Relaxed structures: CrMoO6

In CrMoO6 at 7.5 GPa, every Cr atom was replaced by Se, Te or Re. Each began in the structure of CrMoO6, and the atoms and the lattice relaxed at 7.5 GPa within its symmetry.

CrMoO6 (P4/mmm), at 7.5 GPa, relaxed in PBEsol (VASP):
{"group": "P4/mmm", "cell": {"a": 3.668, "c": 7.275}, "sites": [["Cr", "1a", 0, 0, 0], ["Mo", "1b", 0, 0, 0.5], ["O", "2e", 0, 0.5, 0.5], ["O", "2f", 0, 0.5, 0], ["O", "2g", 0, 0, 0.2423]]}

CrMoO6 (P4/mmm), at 7.5 GPa, relaxed in PBE (SIESTA):
{"group": "P4/mmm", "cell": {"a": 3.704, "c": 7.345}, "sites": [["Cr", "1a", 0, 0, 0], ["Mo", "1b", 0, 0, 0.5], ["O", "2e", 0, 0.5, 0.5], ["O", "2f", 0, 0.5, 0], ["O", "2g", 0, 0, 0.2422]]}

SeMoO6 (P4/mmm), at 7.5 GPa, relaxed in r2SCAN (VASP):
{"group": "P4/mmm", "cell": {"a": 3.674, "c": 7.228}, "sites": [["Mo", "1b", 0, 0, 0.5], ["O", "2e", 0, 0.5, 0.5], ["O", "2f", 0, 0.5, 0], ["O", "2g", 0, 0, 0.241], ["Se", "1a", 0, 0, 0]]}

TeMoO6 (P4/mmm), at 7.5 GPa, relaxed in r2SCAN (VASP):
{"group": "P4/mmm", "cell": {"a": 3.733, "c": 7.458}, "sites": [["Mo", "1b", 0, 0, 0.5], ["O", "2e", 0, 0.5, 0.5], ["O", "2f", 0, 0.5, 0], ["O", "2g", 0, 0, 0.2495], ["Te", "1a", 0, 0, 0]]}

ReMoO6 (P4/mmm), at 7.5 GPa, relaxed in r2SCAN (VASP):
{"group": "P4/mmm", "cell": {"a": 3.741, "c": 7.49}, "sites": [["Mo", "1b", 0, 0, 0.5], ["O", "2e", 0, 0.5, 0.5], ["O", "2f", 0, 0.5, 0], ["O", "2g", 0, 0, 0.2465], ["Re", "1a", 0, 0, 0]]}

ReMoO6 (P4/mmm), at 7.5 GPa, relaxed in PBE (SIESTA):
{"group": "P4/mmm", "cell": {"a": 3.765, "c": 7.542}, "sites": [["Mo", "1b", 0, 0, 0.5], ["O", "2e", 0, 0.5, 0.5], ["O", "2f", 0, 0.5, 0], ["O", "2g", 0, 0, 0.2454], ["Re", "1a", 0, 0, 0]]}
